Relaxed structures from a DFT study of Sn on Ti's site in BaTiO3 (P4mm)

They can include metastable forms and reference structures, such as a clean host or a free molecule. Learned potentials proposed many of the starting structures, and made any amorphous part.

A periodic cell (Ba12O36SnTi11), relaxed in r2SCAN:
60
Lattice="-3.972 -7.944 -4.1134 3.972 -7.944 4.1134 -7.944 3.972 4.1134" pbc="T T T"
Ti -5.984 -5.963 -2.162
Sn -1.991 -5.959 -2.057
O -1.984 -11.916 -2.006
O -3.973 -9.944 -2.01
O -5.965 -7.952 -2
O -1.988 -8.004 -2
O -7.942 -5.955 -2.013
O -4.032 -5.959 -2
O -1.979 -3.912 -1.998
Ba -4.004 -7.972 0.003
Ba -7.939 -3.977 -0.041
Ba -3.991 -3.954 -0.003
O -1.999 -13.902 0.105
O -5.96 -9.931 0.13
O -1.978 -9.936 0.111
O -9.926 -5.97 0.109
O -5.965 -5.951 0.112
O -1.987 -5.96 0.082
O -5.944 -1.983 0.107
O -1.984 -1.98 0.123
Ti -5.964 -9.933 2.015
Ti -1.999 -9.943 1.954
Ti -9.933 -5.973 1.959
Ti -5.971 -5.958 1.953
Ti -1.996 -5.96 1.986
Ti -5.943 -1.985 1.957
Ti -1.986 -1.98 1.967
O -5.951 -11.931 2.099
O -1.99 -11.91 2.111
O -7.957 -9.931 2.099
O -3.956 -9.924 2.095
O 0.006 -9.917 2.097
O -5.954 -7.931 2.105
O -1.982 -7.933 2.103
O 1.99 -7.941 2.105
O -7.934 -5.969 2.107
O -3.956 -5.962 2.098
O -0.005 -5.957 2.094
O -5.945 -3.971 2.111
O -1.985 -3.982 2.106
O -7.887 -1.987 2.113
O -3.97 -1.991 2.108
O -5.944 0.007 2.105
O -5.96 -9.933 4.109
Ba -7.956 -7.945 4.081
Ba -3.967 -7.943 4.072
Ba -0.001 -7.944 4.087
Ba -7.936 -3.988 4.106
Ba -3.957 -3.96 4.083
Ba -0.013 -3.965 4.093
Ba -7.936 0.019 4.105
Ba -3.959 -0.009 4.083
O -1.984 -5.964 4.197
O -5.952 -5.944 4.22
O -5.956 -1.982 4.229
Ti -2 -5.961 6.061
Ti -5.969 -5.943 6.067
Ti -5.958 -1.985 6.071
O -3.958 -5.947 6.211
Ba -3.984 -3.976 8.194

A periodic cell (Ba12O36SnTi11, charge +2), relaxed in r2SCAN:
60
Lattice="-3.972 -7.944 -4.1134 3.972 -7.944 4.1134 -7.944 3.972 4.1134" pbc="T T T"
O -3.7 -5.947 -2.549
Ti -6.119 -5.959 -2.214
O -1.985 -11.889 -2.032
O -3.958 -9.922 -2.022
O -5.889 -7.889 -2.005
O -7.927 -5.936 -2.036
O -1.922 -7.998 -1.93
O -1.907 -3.926 -1.91
Sn -1.798 -5.965 -1.788
Ba -0.088 -11.805 -0.086
Ba -3.972 -7.976 0.032
Ba 0.046 -7.997 0.048
Ba -7.923 -3.984 -0.027
Ba -3.967 -3.951 0.026
O -2.03 -13.89 0.059
O -5.947 -9.923 0.055
O -5.884 -5.966 0.078
O -9.917 -5.937 0.083
Ba 0.051 -3.94 0.052
O -5.914 -1.995 0.111
O -1.993 -1.988 0.127
O -2.021 -9.923 0.174
O -2.029 -5.975 0.168
Ti -6.012 -9.939 1.849
Ti -9.926 -5.941 1.938
Ti -5.944 -5.949 1.94
Ti -2.015 -9.934 2.007
Ti -5.87 -1.985 1.959
Ti -1.958 -1.99 1.959
O -1.926 -11.966 2.135
O -5.955 -11.888 2.128
O 0.016 -9.942 2.11
O -5.952 -7.998 2.131
O 1.985 -7.956 2.089
O -7.907 -5.957 2.055
O -3.961 -5.985 2.136
Ti -1.987 -5.963 2.118
O -0.018 -5.957 2.099
O -5.913 -3.987 2.102
O -1.978 -3.963 2.126
O -7.807 -1.993 2.064
O -3.949 -1.967 2.111
O -5.921 0.035 2.099
O -4.005 -9.949 2.182
O -1.983 -7.957 2.156
Ba 3.894 -8.033 4.034
Ba 0.004 -7.955 4.082
Ba -3.987 -7.948 4.096
Ba -3.997 -3.982 4.081
Ba 0.006 -3.954 4.08
Ba -3.968 0.016 4.074
O -5.957 -5.981 4.238
O -1.989 -5.951 4.178
O -5.962 -1.98 4.223
O -6.541 -9.918 4.533
Ti -6.01 -5.985 6.081
Ti -2.068 -5.97 6.082
Ti -5.957 -1.993 6.076
O -3.929 -5.957 6.188
O -3.977 -1.987 6.17

A periodic cell (Ba26O78SnTi25), relaxed in r2SCAN:
130
Lattice="11.9159 3.972 0 0 11.9159 -4.1134 3.972 0 12.3402" pbc="T T T"
Ti 1.981 9.905 -2.165
Ti 5.952 9.931 -2.163
Ti 9.92 9.928 -2.163
Ti 9.928 13.903 -2.164
O 1.984 7.94 -2.006
O 5.962 7.942 -2.01
O 3.979 9.915 -2.008
O 7.945 9.923 -2.01
O 11.913 9.931 -2.011
O 1.983 11.851 -1.991
O 5.969 11.909 -2.007
O 9.921 11.913 -2.012
O 7.946 13.897 -2.004
O 11.908 13.888 -2.008
O 1.982 1.986 -0.008
Ba 3.97 3.975 -0.043
Ba 7.939 3.973 -0.037
Ba 3.973 7.938 -0.032
Ba 7.941 7.944 -0.035
Ba 11.907 7.946 -0.045
Ba 3.998 11.891 -0.011
Ba 7.944 11.912 -0.028
Ba 11.905 11.908 -0.033
O 5.969 1.986 0.108
O 1.983 5.971 0.108
O 5.958 5.96 0.11
O 9.911 5.958 0.102
O 1.984 9.921 0.121
O 5.958 9.928 0.118
O 9.924 9.929 0.11
O 9.924 13.9 0.118
Ti 5.977 1.983 1.948
Ti 1.978 5.977 1.947
Ti 9.898 5.956 1.945
Sn 1.982 1.985 2.047
Ti 5.947 5.957 1.952
Ti 1.983 9.926 1.958
Ti 5.96 9.922 1.965
Ti 9.923 9.925 1.951
Ti 9.919 13.893 1.964
O 4.034 1.986 2.119
O 1.984 4.036 2.121
O 5.97 3.978 2.105
O 9.911 3.966 2.103
O 3.977 5.973 2.107
O 7.937 5.964 2.109
O 11.846 5.958 2.119
O 5.961 7.947 2.107
O 1.985 7.951 2.114
O 9.914 7.953 2.106
O 3.973 9.934 2.107
O 7.942 9.938 2.111
O 11.909 9.945 2.106
O 5.953 11.917 2.113
O 9.924 11.92 2.11
O 11.918 13.906 2.105
Ba 11.885 3.949 4.1
Ba 3.999 3.996 4.104
Ba 7.937 3.97 4.089
Ba 3.971 7.949 4.087
Ba 7.935 7.945 4.086
Ba 11.885 7.966 4.101
Ba 3.978 11.918 4.093
Ba 7.931 11.921 4.093
Ba 11.91 11.92 4.085
O 1.984 1.987 4.201
O 5.965 1.984 4.244
O 5.956 5.959 4.233
O 9.915 5.957 4.237
O 5.956 9.922 4.225
O 9.926 9.931 4.232
O 13.899 9.937 4.233
O 9.935 13.9 4.221
O 13.9 13.905 4.225
Ti 5.958 1.983 6.087
Ti 5.953 5.965 6.079
Ti 9.914 5.954 6.075
Ti 13.896 5.958 6.1
Ti 5.948 9.93 6.07
Ti 9.918 9.934 6.074
Ti 13.895 9.934 6.069
Ti 9.922 13.901 6.065
Ti 13.893 13.905 6.066
O 3.961 1.987 6.214
O 7.944 1.988 6.23
O 5.954 3.973 6.226
O 9.929 3.972 6.223
O 13.901 3.983 6.213
O 3.969 5.956 6.222
O 7.942 5.958 6.228
O 11.923 5.957 6.21
O 5.955 7.942 6.221
O 9.93 7.944 6.222
O 13.9 7.936 6.212
O 3.97 9.929 6.221
O 7.944 9.928 6.223
O 11.916 9.928 6.219
O 5.955 11.9 6.21
O 9.93 11.916 6.222
O 13.9 11.918 6.222
O 11.92 13.902 6.216
Ba 3.977 3.966 8.206
Ba 7.933 3.963 8.207
Ba 11.908 3.969 8.198
Ba 3.966 7.944 8.197
Ba 7.942 7.945 8.198
Ba 11.909 7.947 8.198
Ba 3.967 11.913 8.185
Ba 7.942 11.912 8.188
Ba 11.912 11.914 8.195
O 5.955 5.965 8.333
O 9.929 5.958 8.335
O 13.892 5.958 8.313
O 5.955 9.916 8.334
O 9.929 9.93 8.335
O 13.898 9.927 8.334
O 13.896 13.904 8.335
O 5.952 1.985 8.356
Ti 5.95 1.983 10.235
Ti 5.952 5.952 10.177
Ti 9.926 5.96 10.177
Ti 13.895 5.958 10.172
O 3.951 1.985 10.316
O 7.959 1.985 10.32
O 5.955 3.987 10.32
O 9.93 3.973 10.332
O 13.898 3.976 10.328
O 7.945 5.96 10.33
O 11.915 5.957 10.322
O 13.898 7.942 10.326

A periodic cell (Ba12O36SnTi11), relaxed in HSE06:
60
Lattice="-3.972 -7.944 -4.1134 3.972 -7.944 4.1134 -7.944 3.972 4.1134" pbc="T T T"
Ti -5.993 -5.96 -2.18
O -1.985 -11.92 -1.996
O -3.971 -9.947 -2.002
O -5.968 -7.95 -1.996
O -1.984 -8.014 -1.981
O -7.941 -5.955 -2.006
O -4.04 -5.957 -1.984
O -1.976 -3.903 -1.981
Ba -7.954 -3.972 -0.054
Ba -4.009 -7.975 -0.014
Ba -3.998 -3.951 -0.021
O -2.002 -13.901 0.134
O -1.978 -9.939 0.138
O -9.927 -5.972 0.14
O -1.986 -5.958 0.094
O -5.968 -5.95 0.142
O -5.942 -1.981 0.134
O -1.983 -1.978 0.149
O -5.96 -9.932 0.157
Ti -2.001 -9.943 1.932
Ti -9.937 -5.981 1.941
Ti -5.979 -5.959 1.936
Ti -5.942 -1.986 1.935
Ti -1.987 -1.98 1.944
Ti -5.972 -9.936 1.991
Ti -2 -5.963 1.952
Sn -9.932 -1.988 2.044
O -5.949 -11.933 2.097
O -1.994 -11.904 2.116
O -7.955 -9.932 2.102
O -3.95 -9.924 2.095
O 0.012 -9.914 2.105
O -5.949 -7.93 2.102
O -1.982 -7.929 2.102
O 1.99 -7.938 2.116
O -7.93 -5.971 2.115
O -3.95 -5.96 2.098
O -0.006 -5.958 2.097
O -5.938 -3.971 2.112
O -1.985 -3.984 2.105
O -7.876 -1.986 2.128
O -3.964 -1.992 2.114
O -5.939 0.008 2.107
O -5.956 -9.932 4.113
Ba -7.946 -7.951 4.061
Ba -3.978 -7.946 4.056
Ba -0.006 -7.94 4.067
Ba -7.926 -3.993 4.091
Ba -3.963 -3.963 4.072
Ba -0.018 -3.968 4.075
Ba -7.925 0.024 4.091
Ba -3.967 -0.008 4.074
O -1.985 -5.964 4.221
O -5.95 -5.944 4.251
O -5.954 -1.982 4.257
Ti -2.006 -5.962 6.036
Ti -5.972 -5.938 6.049
Ti -5.963 -1.987 6.052
O -3.949 -5.947 6.22
Ba -3.972 -3.968 8.176

A periodic cell (Ba12O36SnTi11, charge +1, net moment 1 μB), relaxed in HSE06:
60
Lattice="-3.972 -7.944 -4.1134 3.972 -7.944 4.1134 -7.944 3.972 4.1134" pbc="T T T"
Ti -5.987 -5.946 -2.188
Sn -2.007 -5.971 -2.073
O -2.029 -11.871 -1.992
O -3.972 -9.948 -1.99
O -5.923 -8.001 -1.993
O -2.05 -8.04 -1.979
O -7.911 -5.979 -2.01
O -4.043 -5.957 -1.982
O -1.973 -3.909 -1.992
Ba -7.949 -3.967 -0.085
Ba -4.013 -7.973 0.016
Ba -4.006 -3.96 -0.045
O -1.997 -13.903 0.131
O -1.962 -9.935 0.147
O -9.891 -5.973 0.127
O -5.959 -5.95 0.147
O -1.98 -5.954 0.093
O -5.953 -1.983 0.132
O -2.012 -1.975 0.13
O -5.977 -9.93 0.177
Ti -2.011 -9.946 1.927
Ti -9.798 -5.992 1.923
Ti -5.926 -5.949 1.933
Ti -5.988 -1.985 1.928
Ti -2.111 -1.981 1.925
Ti -5.981 -9.93 2.004
Ti -1.971 -5.977 1.953
O -5.944 -11.932 2.098
O -1.99 -11.91 2.107
O -7.971 -9.907 2.108
O -3.941 -9.917 2.093
O 0.018 -9.909 2.106
O -5.941 -7.914 2.11
O -1.98 -7.907 2.097
O 1.989 -7.921 2.109
O -7.931 -5.964 2.111
O -0.011 -5.955 2.097
O -3.938 -5.932 2.094
O -5.94 -3.971 2.112
O -1.935 -3.937 2.106
O -7.897 -2.014 2.123
O -3.973 -1.997 2.105
O -5.948 -0.009 2.102
O -5.961 -9.942 4.119
Ba -7.934 -7.966 4.075
Ba -3.989 -7.941 4.06
Ba -0.022 -7.922 4.061
Ba -7.917 -3.989 4.103
Ba -3.967 -3.969 4.093
Ba -0.026 -3.976 4.115
Ba -7.925 0.029 4.076
Ba -3.955 -0.015 4.064
O -1.986 -5.96 4.226
O -5.952 -5.94 4.254
O -5.961 -1.972 4.256
Ti -2.025 -5.963 6.041
Ti -5.967 -2.014 6.046
Ti -6 -5.957 6.051
O -3.936 -5.947 6.225
Ba -3.973 -3.968 8.161

A periodic cell (Ba12O36SnTi11, charge +2), relaxed in HSE06:
60
Lattice="-3.972 -7.944 -4.1134 3.972 -7.944 4.1134 -7.944 3.972 4.1134" pbc="T T T"
O -3.668 -5.948 -2.577
Ti -6.158 -5.958 -2.235
O -1.99 -11.885 -2.021
O -3.955 -9.913 -2.015
O -5.9 -7.877 -2.001
O -7.936 -5.933 -2.029
O -1.905 -8.002 -1.9
O -1.891 -3.92 -1.881
Sn -1.774 -5.963 -1.785
Ba -3.977 -7.998 0.027
Ba -7.924 -4 -0.037
Ba -3.972 -3.93 0.02
O -2.055 -13.887 0.08
O -5.951 -9.922 0.073
O -5.875 -5.97 0.108
O -9.917 -5.925 0.12
O -5.91 -1.995 0.135
O -2.016 -9.937 0.206
O -2.039 -5.975 0.172
O -1.986 -1.977 0.159
Ti -6.024 -9.942 1.834
Ti -5.95 -5.953 1.917
Ti -9.923 -5.943 1.919
Ti -5.865 -1.984 1.935
Ti -1.961 -1.988 1.947
Ti -2.033 -9.941 1.99
O -1.93 -11.971 2.142
O -5.954 -11.881 2.12
O 0.024 -9.949 2.115
O -5.939 -8.002 2.123
O 1.981 -7.952 2.098
O -7.894 -5.964 2.068
O -3.95 -5.985 2.134
Ti -1.987 -5.966 2.091
O -0.027 -5.958 2.097
O -5.899 -3.993 2.098
O -1.984 -3.963 2.121
O -7.792 -1.992 2.075
O -3.949 -1.964 2.117
O -5.916 0.043 2.094
O -3.993 -9.954 2.19
O -1.984 -7.955 2.155
Ba -8.025 -7.854 4.004
Ba -0.006 -7.954 4.054
Ba -3.988 -7.931 4.073
Ba -4.009 -3.985 4.072
Ba -0.009 -3.958 4.053
Ba -3.984 0.017 4.076
O -1.995 -5.948 4.189
Ba -7.874 -4.04 4.157
Ba -7.868 0.044 4.167
O -5.956 -5.993 4.272
O -5.966 -1.979 4.255
O -6.561 -9.918 4.556
Ti -2.085 -5.97 6.037
Ti -6.02 -5.986 6.067
Ti -5.958 -1.997 6.053
O -3.917 -5.951 6.2
O -3.978 -1.985 6.165
Ba -4.049 -4.044 8.127

A periodic cell (Ba12O36SnTi11, charge +2), relaxed in DD-RSH-CAM:
60
Lattice="-3.972 -7.944 -4.1134 3.972 -7.944 4.1134 -7.944 3.972 4.1134" pbc="T T T"
O -3.656 -5.949 -2.56
Ti -6.17 -5.958 -2.238
O -1.984 -11.883 -2.023
O -3.953 -9.913 -2.011
O -5.914 -7.87 -2.006
O -7.947 -5.933 -2.041
O -1.892 -8.002 -1.891
O -1.881 -3.92 -1.875
Sn -1.765 -5.963 -1.774
Ba -3.979 -7.985 0.015
Ba -7.93 -3.992 -0.045
Ba -3.97 -3.943 0.011
O -2.06 -13.888 0.089
O -5.954 -9.92 0.066
O -5.894 -5.967 0.115
O -9.911 -5.925 0.136
O -5.91 -1.998 0.14
O -2.014 -9.937 0.22
O -2.022 -5.974 0.175
O -1.986 -1.975 0.169
Ti -6.025 -9.942 1.818
Ti -5.951 -5.952 1.909
Ti -9.923 -5.939 1.925
Ti -5.869 -1.983 1.929
Ti -1.96 -1.986 1.948
Ti -2.028 -9.943 1.992
O -1.945 -11.976 2.141
O -5.96 -11.879 2.104
O 0.033 -9.949 2.123
O -5.945 -8.005 2.115
O 1.986 -7.95 2.097
O -7.89 -5.97 2.069
O -3.95 -5.985 2.135
Ti -1.99 -5.966 2.079
O -0.027 -5.958 2.098
O -5.901 -3.993 2.097
O -1.982 -3.962 2.118
O -7.788 -1.991 2.089
O -3.951 -1.968 2.105
O -5.919 0.044 2.086
O -3.99 -9.949 2.171
O -1.985 -7.956 2.153
Ba -0.004 -7.96 4.045
Ba -8.028 -7.861 4.02
Ba -0.007 -3.951 4.042
Ba -3.993 -7.939 4.064
Ba -4.009 -3.98 4.06
Ba -3.984 0.012 4.064
O -2.002 -5.951 4.185
Ba -7.877 -4.052 4.161
Ba -7.868 0.059 4.169
O -5.952 -5.994 4.287
O -5.967 -1.98 4.271
O -6.561 -9.919 4.583
Ti -2.082 -5.971 6.023
Ti -6.016 -5.991 6.073
Ti -5.96 -1.997 6.059
O -3.911 -5.946 6.195
O -3.975 -1.986 6.165
Ba -4.045 -4.04 8.142

A periodic cell (Ba12O36SnTi11), relaxed in DD-RSH-CAM:
60
Lattice="-3.972 -7.944 -4.1134 3.972 -7.944 4.1134 -7.944 3.972 4.1134" pbc="T T T"
Ti -5.993 -5.961 -2.184
O -1.985 -11.919 -1.999
O -3.97 -9.946 -2.003
O -5.966 -7.95 -1.998
O -1.984 -8.012 -1.984
O -7.939 -5.955 -2.007
O -4.037 -5.957 -1.985
O -1.976 -3.904 -1.984
Ba -7.951 -3.974 -0.059
Ba -4.009 -7.974 -0.017
Ba -3.997 -3.952 -0.025
O -2.001 -13.902 0.144
O -1.978 -9.939 0.148
O -1.985 -5.958 0.103
O -5.943 -1.982 0.144
O -5.96 -9.932 0.168
O -9.927 -5.972 0.152
O -5.967 -5.951 0.151
O -1.983 -1.979 0.159
Ti -2.002 -9.943 1.929
Ti -9.938 -5.979 1.94
Ti -5.978 -5.959 1.931
Ti -2.001 -5.962 1.946
Ti -5.944 -1.986 1.932
Ti -1.989 -1.98 1.941
Ti -5.972 -9.936 1.988
Sn -9.934 -1.987 2.04
O -5.95 -11.932 2.098
O -1.992 -11.905 2.114
O -7.954 -9.931 2.103
O -3.95 -9.924 2.097
O 0.013 -9.915 2.104
O -5.95 -7.93 2.104
O -1.981 -7.928 2.099
O 1.99 -7.938 2.112
O -7.929 -5.97 2.114
O -3.949 -5.961 2.097
O -0.004 -5.958 2.095
O -5.94 -3.97 2.112
O -1.984 -3.984 2.103
O -7.876 -1.986 2.127
O -3.964 -1.991 2.114
O -5.941 0.008 2.106
O -5.957 -9.933 4.125
Ba -7.95 -7.95 4.059
Ba -3.975 -7.945 4.051
Ba -0.006 -7.941 4.064
Ba -7.93 -3.992 4.086
Ba -3.961 -3.963 4.066
Ba -0.018 -3.967 4.072
Ba -7.929 0.023 4.085
Ba -3.965 -0.007 4.068
O -1.984 -5.964 4.23
O -5.951 -5.944 4.261
O -5.954 -1.982 4.268
Ti -2.005 -5.962 6.032
Ti -5.972 -5.94 6.046
Ti -5.964 -1.987 6.05
O -3.948 -5.947 6.217
Ba -3.976 -3.97 8.173

A periodic cell (Ba12O36SnTi11, charge +1, net moment 1 μB), relaxed in DD-RSH-CAM:
60
Lattice="-3.972 -7.944 -4.1134 3.972 -7.944 4.1134 -7.944 3.972 4.1134" pbc="T T T"
Ti -5.989 -5.953 -2.19
Sn -2.012 -5.977 -2.074
O -2.025 -11.865 -1.99
O -3.972 -9.946 -1.991
O -5.924 -8.007 -1.999
O -2.048 -8.045 -1.979
O -7.909 -5.974 -2.014
O -4.045 -5.961 -1.985
O -1.975 -3.91 -1.994
Ba -7.945 -3.965 -0.083
Ba -4.01 -3.964 -0.053
Ba -4.012 -7.967 0.021
O -1.999 -13.905 0.139
O -9.885 -5.975 0.141
O -1.981 -5.951 0.094
O -5.956 -1.984 0.139
O -2.019 -1.977 0.135
O -5.973 -9.93 0.184
O -1.966 -9.935 0.15
O -5.954 -5.954 0.159
Ti -2.015 -9.947 1.922
Ti -9.766 -5.993 1.927
Ti -1.966 -5.971 1.942
Ti -5.91 -5.948 1.936
Ti -5.999 -1.986 1.922
Ti -2.141 -1.983 1.918
Ti -5.984 -9.931 1.998
O -5.944 -11.932 2.099
O -1.991 -11.91 2.102
O -7.965 -9.914 2.109
O -3.936 -9.916 2.093
O 0.018 -9.909 2.101
O -5.937 -7.913 2.111
O -1.982 -7.899 2.089
O 1.988 -7.914 2.106
O -7.918 -5.963 2.113
O -3.936 -5.938 2.088
O -0.011 -5.949 2.096
O -5.942 -3.972 2.11
O -1.939 -3.932 2.102
O -7.899 -2.007 2.126
O -3.984 -1.998 2.1
O -5.951 -0.011 2.1
O -5.96 -9.943 4.116
Ba -7.936 -7.964 4.075
Ba -3.987 -7.939 4.057
Ba -0.029 -7.921 4.051
Ba -7.918 -3.988 4.102
Ba -3.968 -3.974 4.087
Ba -0.029 -3.982 4.12
Ba -7.924 0.024 4.07
Ba -3.952 -0.016 4.06
O -1.986 -5.957 4.24
O -5.952 -5.939 4.269
O -5.957 -1.971 4.269
Ti -2.027 -5.964 6.044
Ti -5.965 -2.006 6.05
Ti -6.003 -5.956 6.057
O -3.932 -5.949 6.229
Ba -3.976 -3.97 8.154
